Crystal record: Ca2Zr2N5 (P4/mmm)

This crystal was modelled from Ba2Zr2O5 (P4/mmm) by replacing O by N, then replacing Ba by Ca.

Method
r2SCAN: meta-GGA DFT (VASP), gave the structure
PBEsol: plane-wave DFT (VASP), relaxed for itself
MACE-MPA-0: machine-learned potential, relaxed for itself

Computing times, on virtual CPUs of a shared Intel Xeon server
Method | k-points | One run
r2SCAN (VASP) | 7×7×3 | 2.4 min on 1 CPU
PBEsol (VASP) | 7×7×3 | 53 s on 1 CPU
MACE-MPA-0 | n/a | under 1 s on 1 CPU
One run is the wall time to compute the 9-atom cell from scratch, at fixed geometry with those k-points, plus any analysis of its bands, orbitals and charges, which differs between methods.

A machine-learned potential finds that this structure, once disturbed, distorts and gains at least 284 meV per atom. r2SCAN: This metal's shear constants change too much with the k-mesh or smearing to give. The density of states is a broadened average over interpolated bands, and can be 20% or more from the value at the Fermi level itself.

Structure
The crystal is tetragonal (P4/mmm). Its primitive cell in extended XYZ format, in Å:
9
Lattice="4.0058 0 0 0 4.0058 0 0 0 8.6391" pbc="T T T"
N 2.003 2.003 0
N 0 2.003 2.694
N 0 2.003 5.945
N 2.003 0 2.694
N 2.003 0 5.945
Zr 2.003 2.003 2.071
Zr 2.003 2.003 6.568
Ca 0 0 0
Ca 0 0 4.32

Properties
Property | r2SCAN | PBEsol | MACE-MPA-0
Formation energy (eV/atom) | −0.969 | −0.883 | −0.774
Volume per atom (Å³) | 15.40 | 15.04 | 15.48
Bulk modulus (GPa) | 122 | 121 | n/a
Density of states at E_F (states/eV per atom) | 0.48 | 0.51 | n/a
Highest phonon at Γ (cm⁻¹) | n/a | 757 | 783

It has no band gap in r2SCAN, and the states at the Fermi level are mainly N p. The hybrid HSE06 in the program VASP has no result, as it failed a test of convergence.

Stability
At 0 K, PBEsol finds a vibration that is very soft or unstable, though SG4 in the program VASP finds no imaginary vibration at the zone centre.